Relaxed structures: Sn2Se3

In Sn2Se3, a fraction x of the Se atoms was replaced by S. Every composition used one cell of 10 atoms with 6 of these sites, and the atoms and the lattice relaxed.

Sn2Se3 (C2/m), relaxed in rVV10 (our DFT code):
{"group": "C2/m", "cell": {"a": 7.111, "b": 4.11, "c": 9.603, "beta": 104.63}, "sites": [["Se", "2a", 0, 0, 0], ["Se", "4i", 0.2108, 0, 0.636], ["Sn", "4i", 0.0997, 0.5, 0.7992]]}

Sn2Se3 (C2/m), relaxed in optPBE-vdW (VASP):
{"group": "C2/m", "cell": {"a": 7.07, "b": 4.085, "c": 9.806, "beta": 103.97}, "sites": [["Se", "2a", 0, 0, 0], ["Se", "4i", 0.2151, 0, 0.6465], ["Sn", "4i", 0.1016, 0.5, 0.8053]]}

Sn2Se3 (C2/m), relaxed in LDA (VASP):
{"group": "C2/m", "cell": {"a": 6.869, "b": 3.97, "c": 9.275, "beta": 104.38}, "sites": [["Se", "2a", 0, 0, 0], ["Se", "4i", 0.2109, 0, 0.6337], ["Sn", "4i", 0.1002, 0.5, 0.8006]]}

Sn2Se2S (Pm), relaxed in optPBE-vdW (VASP):
{"group": "Pm", "cell": {"a": 6.977, "b": 4.029, "c": 9.711, "beta": 103.45}, "sites": [["S", "1a", 0.0035, 0, 0.0097], ["S", "1a", 0.2224, 0, 0.6632], ["Se", "1a", 0.7846, 0, 0.3471], ["Se", "1b", 0.2798, 0.5, 0.3518], ["Se", "1b", 0.5027, 0.5, 0.0048], ["Se", "1b", 0.714, 0.5, 0.6405], ["Sn", "1a", 0.3935, 0, 0.1911], ["Sn", "1a", 0.5974, 0, 0.8008], ["Sn", "1b", 0.1028, 0.5, 0.8067], ["Sn", "1b", 0.8994, 0.5, 0.1842]]}

Sn4Se3S3 (P2/m), relaxed in rVV10 (our DFT code):
{"group": "P2/m", "cell": {"a": 6.962, "b": 4.03, "c": 9.39, "beta": 103.79}, "sites": [["S", "1a", 0, 0, 0], ["S", "2m", 0.2188, 0, 0.6544], ["Se", "1e", 0.5, 0.5, 0], ["Se", "2n", 0.2864, 0.5, 0.3708], ["Sn", "2m", 0.4007, 0, 0.2031], ["Sn", "2n", 0.101, 0.5, 0.8045]]}

Sn4Se3S3 (P2/m), relaxed in optPBE-vdW (VASP):
{"group": "P2/m", "cell": {"a": 6.927, "b": 4.006, "c": 9.615, "beta": 103.46}, "sites": [["S", "1a", 0, 0, 0], ["S", "2m", 0.2221, 0, 0.6645], ["Se", "1e", 0.5, 0.5, 0], ["Se", "2n", 0.2836, 0.5, 0.36], ["Sn", "2m", 0.3988, 0, 0.1967], ["Sn", "2n", 0.1026, 0.5, 0.8105]]}

Sn4Se3S3 (P2/m), relaxed in LDA (VASP):
{"group": "P2/m", "cell": {"a": 6.73, "b": 3.897, "c": 9.099, "beta": 103.84}, "sites": [["S", "1a", 0, 0, 0], ["S", "2m", 0.2176, 0, 0.6522], ["Se", "1e", 0.5, 0.5, 0], ["Se", "2n", 0.2869, 0.5, 0.3732], ["Sn", "2m", 0.3985, 0, 0.2012], ["Sn", "2n", 0.1009, 0.5, 0.8059]]}

Sn4SeS5 (Pm), relaxed in rVV10 (our DFT code):
{"group": "Pm", "cell": {"a": 6.874, "b": 3.972, "c": 9.29, "beta": 104.39}, "sites": [["S", "1a", 0.0024, 0, 0.0051], ["S", "1a", 0.2147, 0, 0.6488], ["S", "1a", 0.781, 0, 0.3444], ["S", "1b", 0.5011, 0.5, 0.0056], ["S", "1b", 0.7161, 0.5, 0.6469], ["Se", "1b", 0.2894, 0.5, 0.3642], ["Sn", "1a", 0.4007, 0, 0.1922], ["Sn", "1a", 0.6011, 0, 0.7998], ["Sn", "1b", 0.099, 0.5, 0.801], ["Sn", "1b", 0.8945, 0.5, 0.1922]]}

Sn4SeS5 (Pm), relaxed in optPBE-vdW (VASP):
{"group": "Pm", "cell": {"a": 6.841, "b": 3.948, "c": 9.523, "beta": 103.84}, "sites": [["S", "1a", 0.0029, 0, 0.0069], ["S", "1a", 0.2187, 0, 0.6584], ["S", "1a", 0.7771, 0, 0.3338], ["S", "1b", 0.5017, 0.5, 0.0073], ["S", "1b", 0.7196, 0.5, 0.6569], ["Se", "1b", 0.2852, 0.5, 0.3534], ["Sn", "1a", 0.3983, 0, 0.186], ["Sn", "1a", 0.6028, 0, 0.8054], ["Sn", "1b", 0.101, 0.5, 0.8064], ["Sn", "1b", 0.8927, 0.5, 0.1856]]}

Sn2S3 (C2/m), relaxed in rVV10 (our DFT code):
{"group": "C2/m", "cell": {"a": 6.837, "b": 3.943, "c": 9.185, "beta": 104.32}, "sites": [["S", "2a", 0, 0, 0], ["S", "4i", 0.2157, 0, 0.6472], ["Sn", "4i", 0.1004, 0.5, 0.8022]]}

Sn2S3 (C2/m), relaxed in LDA (VASP):
{"group": "C2/m", "cell": {"a": 6.623, "b": 3.818, "c": 8.911, "beta": 104.23}, "sites": [["S", "2a", 0, 0, 0], ["S", "4i", 0.2157, 0, 0.6453], ["Sn", "4i", 0.1016, 0.5, 0.8043]]}
